Computed properties of Mg2Zn2Br3Cl5 (P1)

Mg2Zn2Br3Cl5 was modelled from MgZnCl4 (C2/m; itself made from MgCl2 by substitution) by replacing 37.5% of the Cl by Br in an ordered pattern.

VASP relaxed the cell in PBE+D3(BJ), with PBE PAW potentials (Mg, Cl, Zn, Br), a 450 eV cutoff, Gaussian smearing of 0.02 eV. That geometry also served for the hybrid PBE0 (VASP). A copy was also relaxed with the machine-learned potential PET-OMat-S+D3(BJ).

Computing times, on virtual CPUs of a shared server
Method | k-points | One run
PBE+D3(BJ) (VASP) | 4×4×4 | 4.7 min on 2 CPUs
PBE0 (VASP) | 2×2×2 | 4.6 min on 4 CPUs
PET-OMat-S+D3(BJ) | n/a | under 1 s on 1 CPU
One run is the wall time to compute the 12-atom cell from scratch, at fixed geometry with those k-points, plus any analysis of its bands, orbitals and charges, which differs between methods.

The crystal is triclinic, P1 (No. 1), with a = 6.368 Å, b = 7.294 Å, c = 7.315 Å, α = 60.1°, β = 74.5°, γ = 74.4°. Its sites are Mg (0.998, 0.000, 0.001), (0.993, 0.006, 0.499); Br (0.254, 0.133, 0.126), (0.251, 0.624, 0.627), (0.740, 0.865, 0.877); Cl (0.221, 0.130, 0.633), (0.776, 0.370, 0.866), (0.772, 0.373, 0.369), (0.220, 0.630, 0.134), (0.775, 0.869, 0.368); Zn (0.000, 0.500, 0.000), (0.000, 0.499, 0.500).

At 0 K, PET-OMat-S+D3(BJ) finds no imaginary vibration in a supercell of 24 atoms. Its PBE+D3(BJ) energy of mixing from MgZnCl4 and MgZnBr4 in the C2/m structure is +8 meV/atom.

Property | Method and value
Band gap (eV) | PBE+D3(BJ) gives 3.68, PBE0 gives 5.80
Volume per atom (Å³) | PBE+D3(BJ) gives 23.34, PET-OMat-S+D3(BJ) gives 23.39
Bulk modulus (GPa) | PET-OMat-S+D3(BJ) gives 23
Harmonic-mean electron mass (m_e) | PBE+D3(BJ) gives 0.420

In PBE+D3(BJ) the gap is indirect; the valence edge is mainly Br p.